Relaxed structures: TiRhAs

In TiRhAs, a fraction x of the Ti atoms was replaced by Hf. Every composition used one cell of 12 atoms with 4 of these sites, and the atoms and the lattice relaxed.

TiRhAs (F-43m), relaxed in SOGGA11 (VASP):
{"group": "F-43m", "cell": {"a": 5.894}, "sites": [["As", "4b", 0, 0, 0.5], ["Rh", "4c", 0.25, 0.25, 0.25], ["Ti", "4a", 0, 0, 0]]}

TiRhAs (F-43m), relaxed in optB86b-vdW (VASP):
{"group": "F-43m", "cell": {"a": 5.865}, "sites": [["As", "4b", 0, 0, 0.5], ["Rh", "4c", 0.25, 0.25, 0.25], ["Ti", "4a", 0, 0, 0]]}

TiRhAs (F-43m), relaxed in r2SCAN+rVV10 (our DFT code):
{"group": "F-43m", "cell": {"a": 5.84}, "sites": [["As", "4b", 0, 0, 0.5], ["Rh", "4c", 0.25, 0.25, 0.25], ["Ti", "4a", 0, 0, 0]]}

TiRhAs (F-43m), relaxed in LDA (SIESTA):
{"group": "F-43m", "cell": {"a": 5.805}, "sites": [["As", "4b", 0, 0, 0.5], ["Rh", "4c", 0.25, 0.25, 0.25], ["Ti", "4a", 0, 0, 0]]}

HfTi3Rh4As4 (P-43m), relaxed in PBEsol (our DFT code):
{"group": "P-43m", "cell": {"a": 5.873}, "sites": [["As", "1b", 0.5, 0.5, 0.5], ["As", "3d", 0, 0, 0.5], ["Hf", "1a", 0, 0, 0], ["Rh", "4e", 0.2545, 0.2545, 0.2545], ["Ti", "3c", 0, 0.5, 0.5]]}

HfTi3Rh4As4 (P-43m), relaxed in r2SCAN (our DFT code):
{"group": "P-43m", "cell": {"a": 5.906}, "sites": [["As", "1b", 0.5, 0.5, 0.5], ["As", "3d", 0, 0, 0.5], ["Hf", "1a", 0, 0, 0], ["Rh", "4e", 0.2546, 0.2546, 0.2546], ["Ti", "3c", 0, 0.5, 0.5]]}

HfTi3Rh4As4 (P-43m), relaxed in SOGGA11 (VASP):
{"group": "P-43m", "cell": {"a": 5.943}, "sites": [["As", "1b", 0.5, 0.5, 0.5], ["As", "3d", 0, 0, 0.5], ["Hf", "1a", 0, 0, 0], ["Rh", "4e", 0.2539, 0.2539, 0.2539], ["Ti", "3c", 0, 0.5, 0.5]]}

HfTi3Rh4As4 (P-43m), relaxed in r2SCAN+rVV10 (our DFT code):
{"group": "P-43m", "cell": {"a": 5.889}, "sites": [["As", "1b", 0.5, 0.5, 0.5], ["As", "3d", 0, 0, 0.5], ["Hf", "1a", 0, 0, 0], ["Rh", "4e", 0.2546, 0.2546, 0.2546], ["Ti", "3c", 0, 0.5, 0.5]]}

HfTiRh2As2 (P-4m2), relaxed in HSE06 (our DFT code):
{"group": "P-4m2", "cell": {"a": 4.197, "c": 5.929}, "sites": [["As", "1b", 0.5, 0.5, 0], ["As", "1d", 0, 0, 0.5], ["Hf", "1c", 0.5, 0.5, 0.5], ["Rh", "2g", 0, 0.5, 0.7604], ["Ti", "1a", 0, 0, 0]]}

HfTiRh2As2 (P-4m2), relaxed in PBEsol (our DFT code):
{"group": "P-4m2", "cell": {"a": 4.187, "c": 5.919}, "sites": [["As", "1b", 0.5, 0.5, 0], ["As", "1d", 0, 0, 0.5], ["Hf", "1c", 0.5, 0.5, 0.5], ["Rh", "2g", 0, 0.5, 0.7595], ["Ti", "1a", 0, 0, 0]]}

HfTiRh2As2 (P-4m2), relaxed in r2SCAN (our DFT code):
{"group": "P-4m2", "cell": {"a": 4.211, "c": 5.95}, "sites": [["As", "1b", 0.5, 0.5, 0], ["As", "1d", 0, 0, 0.5], ["Hf", "1c", 0.5, 0.5, 0.5], ["Rh", "2g", 0, 0.5, 0.7596], ["Ti", "1a", 0, 0, 0]]}

HfTiRh2As2 (P-4m2), relaxed in SOGGA11 (VASP):
{"group": "P-4m2", "cell": {"a": 4.237, "c": 5.984}, "sites": [["As", "1b", 0.5, 0.5, 0], ["As", "1d", 0, 0, 0.5], ["Hf", "1c", 0.5, 0.5, 0.5], ["Rh", "2g", 0, 0.5, 0.7581], ["Ti", "1a", 0, 0, 0]]}

HfTiRh2As2 (P-4m2), relaxed in optB86b-vdW (VASP):
{"group": "P-4m2", "cell": {"a": 4.216, "c": 5.957}, "sites": [["As", "1b", 0.5, 0.5, 0], ["As", "1d", 0, 0, 0.5], ["Hf", "1c", 0.5, 0.5, 0.5], ["Rh", "2g", 0, 0.5, 0.759], ["Ti", "1a", 0, 0, 0]]}

HfTiRh2As2 (P-4m2), relaxed in r2SCAN+rVV10 (our DFT code):
{"group": "P-4m2", "cell": {"a": 4.199, "c": 5.933}, "sites": [["As", "1b", 0.5, 0.5, 0], ["As", "1d", 0, 0, 0.5], ["Hf", "1c", 0.5, 0.5, 0.5], ["Rh", "2g", 0, 0.5, 0.7596], ["Ti", "1a", 0, 0, 0]]}

HfTiRh2As2 (P-4m2), relaxed in LDA (SIESTA):
{"group": "P-4m2", "cell": {"a": 4.17, "c": 5.891}, "sites": [["As", "1b", 0.5, 0.5, 0], ["As", "1d", 0, 0, 0.5], ["Hf", "1c", 0.5, 0.5, 0.5], ["Rh", "2g", 0, 0.5, 0.7585], ["Ti", "1a", 0, 0, 0]]}

Hf3TiRh4As4 (P-43m), relaxed in PBEsol (our DFT code):
{"group": "P-43m", "cell": {"a": 5.968}, "sites": [["As", "1a", 0, 0, 0], ["As", "3c", 0, 0.5, 0.5], ["Hf", "3d", 0, 0, 0.5], ["Rh", "4e", 0.255, 0.255, 0.745], ["Ti", "1b", 0.5, 0.5, 0.5]]}

Hf3TiRh4As4 (P-43m), relaxed in r2SCAN (our DFT code):
{"group": "P-43m", "cell": {"a": 6.0}, "sites": [["As", "1a", 0, 0, 0], ["As", "3c", 0, 0.5, 0.5], ["Hf", "3d", 0, 0, 0.5], ["Rh", "4e", 0.255, 0.255, 0.745], ["Ti", "1b", 0.5, 0.5, 0.5]]}

Hf3TiRh4As4 (P-43m), relaxed in SOGGA11 (VASP):
{"group": "P-43m", "cell": {"a": 6.035}, "sites": [["As", "1a", 0, 0, 0], ["As", "3c", 0, 0.5, 0.5], ["Hf", "3d", 0, 0, 0.5], ["Rh", "4e", 0.2541, 0.2541, 0.7459], ["Ti", "1b", 0.5, 0.5, 0.5]]}

Hf3TiRh4As4 (P-43m), relaxed in r2SCAN+rVV10 (our DFT code):
{"group": "P-43m", "cell": {"a": 5.982}, "sites": [["As", "1a", 0, 0, 0], ["As", "3c", 0, 0.5, 0.5], ["Hf", "3d", 0, 0, 0.5], ["Rh", "4e", 0.255, 0.255, 0.745], ["Ti", "1b", 0.5, 0.5, 0.5]]}

HfRhAs (F-43m), relaxed in HSE06 (our DFT code):
{"group": "F-43m", "cell": {"a": 6.031}, "sites": [["As", "4b", 0, 0, 0.5], ["Hf", "4a", 0, 0, 0], ["Rh", "4c", 0.25, 0.25, 0.25]]}

HfRhAs (F-43m), relaxed in SOGGA11 (VASP):
{"group": "F-43m", "cell": {"a": 6.078}, "sites": [["As", "4b", 0, 0, 0.5], ["Hf", "4a", 0, 0, 0], ["Rh", "4c", 0.25, 0.25, 0.25]]}

HfRhAs (F-43m), relaxed in r2SCAN+rVV10 (our DFT code):
{"group": "F-43m", "cell": {"a": 6.026}, "sites": [["As", "4b", 0, 0, 0.5], ["Hf", "4a", 0, 0, 0], ["Rh", "4c", 0.25, 0.25, 0.25]]}
